Relaxed structures: CaSnO3

In CaSnO3, one Ca atom in 8 was replaced by Ti, Zr or Mo. All runs used one cell of 40 atoms, in which the atoms and the lattice relaxed.

Ti substituting for Ca in CaSnO3 (R-3), 1 in 8, spin-polarized, relaxed in r2SCAN:
{"group": "R3", "cell": {"a": 10.98, "c": 15.169}, "sites": [["Ca", "3a", 0, 0, 0.1356], ["Ca", "9b", 0.1668, 0.8331, 0.1947], ["Ca", "9b", 0.1691, 0.8303, 0.4713], ["O", "9b", 0.0097, 0.8135, 0.0777], ["O", "9b", 0.0117, 0.317, 0.0742], ["O", "9b", 0.0228, 0.8675, 0.7474], ["O", "9b", 0.0262, 0.6797, 0.5917], ["O", "9b", 0.0273, 0.1777, 0.5916], ["O", "9b", 0.1586, 0.02, 0.2552], ["O", "9b", 0.1617, 0.486, 0.5906], ["O", "9b", 0.1763, 0.1513, 0.4084], ["Sn", "3a", 0, 0, 0.3451], ["Sn", "3a", 0, 0, 0.6547], ["Sn", "9b", 0.0014, 0.5026, 0.6527], ["Sn", "9b", 0.1668, 0.3344, 0.68], ["Ti", "3a", 0, 0, 0.858]]}

Ti substituting for Ca in CaSnO3 (R-3), 1 in 8, spin-polarized, relaxed in PBEsol:
{"group": "R3", "cell": {"a": 11.025, "c": 14.983}, "sites": [["Ca", "3a", 0, 0, 0.1337], ["Ca", "9b", 0.0004, 0.5, 0.8616], ["Ca", "9b", 0.1677, 0.8312, 0.4708], ["O", "9b", 0.0111, 0.8136, 0.0793], ["O", "9b", 0.013, 0.318, 0.0737], ["O", "9b", 0.0211, 0.8701, 0.7519], ["O", "9b", 0.0258, 0.6828, 0.5914], ["O", "9b", 0.0275, 0.1807, 0.5916], ["O", "9b", 0.1586, 0.0203, 0.2529], ["O", "9b", 0.1692, 0.0087, 0.9211], ["O", "9b", 0.1771, 0.1519, 0.4089], ["Sn", "3a", 0, 0, 0.3454], ["Sn", "3a", 0, 0, 0.653], ["Sn", "9b", 0.002, 0.5038, 0.6506], ["Sn", "9b", 0.1662, 0.8327, 0.6828], ["Ti", "3a", 0, 0, 0.8581]]}

Zr substituting for Ca in CaSnO3 (R-3), 1 in 8, relaxed in r2SCAN:
{"group": "R3", "cell": {"a": 11.132, "c": 14.985}, "sites": [["Ca", "3a", 0, 0, 0.1315], ["Ca", "9b", 0.0094, 0.5061, 0.8637], ["Ca", "9b", 0.1632, 0.3335, 0.4686], ["O", "9b", 0.0004, 0.1606, 0.9232], ["O", "9b", 0.0078, 0.8123, 0.0788], ["O", "9b", 0.0164, 0.3113, 0.0751], ["O", "9b", 0.0272, 0.6832, 0.594], ["O", "9b", 0.0279, 0.2162, 0.5902], ["O", "9b", 0.0299, 0.8689, 0.7556], ["O", "9b", 0.1599, 0.0279, 0.2547], ["O", "9b", 0.1753, 0.1502, 0.4101], ["Sn", "3a", 0, 0, 0.3459], ["Sn", "3a", 0, 0, 0.6241], ["Sn", "9b", 0.0028, 0.5062, 0.6528], ["Sn", "9b", 0.1661, 0.3348, 0.6833], ["Zr", "3a", 0, 0, 0.8486]]}

Zr substituting for Ca in CaSnO3 (R-3), 1 in 8, relaxed in PBEsol:
{"group": "R3", "cell": {"a": 11.123, "c": 14.944}, "sites": [["Ca", "3a", 0, 0, 0.1313], ["Ca", "9b", 0.0088, 0.5052, 0.8635], ["Ca", "9b", 0.1641, 0.3337, 0.4687], ["O", "9b", 0.0086, 0.8131, 0.0794], ["O", "9b", 0.0163, 0.3128, 0.0755], ["O", "9b", 0.0264, 0.6832, 0.5934], ["O", "9b", 0.0284, 0.2153, 0.5889], ["O", "9b", 0.0294, 0.8686, 0.7565], ["O", "9b", 0.1592, 0.0267, 0.2539], ["O", "9b", 0.1606, 0.0006, 0.923], ["O", "9b", 0.1758, 0.1506, 0.4108], ["Sn", "3a", 0, 0, 0.3462], ["Sn", "3a", 0, 0, 0.6255], ["Sn", "9b", 0.0026, 0.5058, 0.6523], ["Sn", "9b", 0.1662, 0.3348, 0.6834], ["Zr", "3a", 0, 0, 0.8485]]}

Mo substituting for Ca in CaSnO3 (R-3), 1 in 8, spin-polarized, relaxed in r2SCAN:
{"group": "R3", "cell": {"a": 11.047, "c": 15.085}, "sites": [["Ca", "3a", 0, 0, 0.1338], ["Ca", "9b", 0.002, 0.5008, 0.862], ["Ca", "9b", 0.1669, 0.8325, 0.471], ["Mo", "3a", 0, 0, 0.8519], ["O", "9b", 0.0104, 0.8131, 0.0786], ["O", "9b", 0.0124, 0.3169, 0.0736], ["O", "9b", 0.0204, 0.8688, 0.7499], ["O", "9b", 0.0257, 0.6818, 0.5927], ["O", "9b", 0.028, 0.1822, 0.5921], ["O", "9b", 0.1588, 0.0214, 0.2543], ["O", "9b", 0.1672, 0.492, 0.5897], ["O", "9b", 0.1765, 0.1503, 0.4089], ["Sn", "3a", 0, 0, 0.3452], ["Sn", "3a", 0, 0, 0.6496], ["Sn", "9b", 0.0014, 0.5035, 0.6519], ["Sn", "9b", 0.1674, 0.3349, 0.6819]]}

Mo substituting for Ca in CaSnO3 (R-3), 1 in 8, spin-polarized, relaxed in PBEsol:
{"group": "R3", "cell": {"a": 11.046, "c": 15.012}, "sites": [["Ca", "3a", 0, 0, 0.1335], ["Ca", "9b", 0.002, 0.5006, 0.8621], ["Ca", "9b", 0.1673, 0.8317, 0.4712], ["Mo", "3a", 0, 0, 0.8517], ["O", "9b", 0.0109, 0.8136, 0.0795], ["O", "9b", 0.0132, 0.3182, 0.0742], ["O", "9b", 0.0199, 0.8697, 0.751], ["O", "9b", 0.0255, 0.6828, 0.5922], ["O", "9b", 0.0278, 0.1831, 0.5912], ["O", "9b", 0.1584, 0.021, 0.2534], ["O", "9b", 0.1695, 0.4941, 0.5887], ["O", "9b", 0.177, 0.1515, 0.4095], ["Sn", "3a", 0, 0, 0.3457], ["Sn", "3a", 0, 0, 0.6486], ["Sn", "9b", 0.0014, 0.5039, 0.6513], ["Sn", "9b", 0.1672, 0.3349, 0.6826]]}
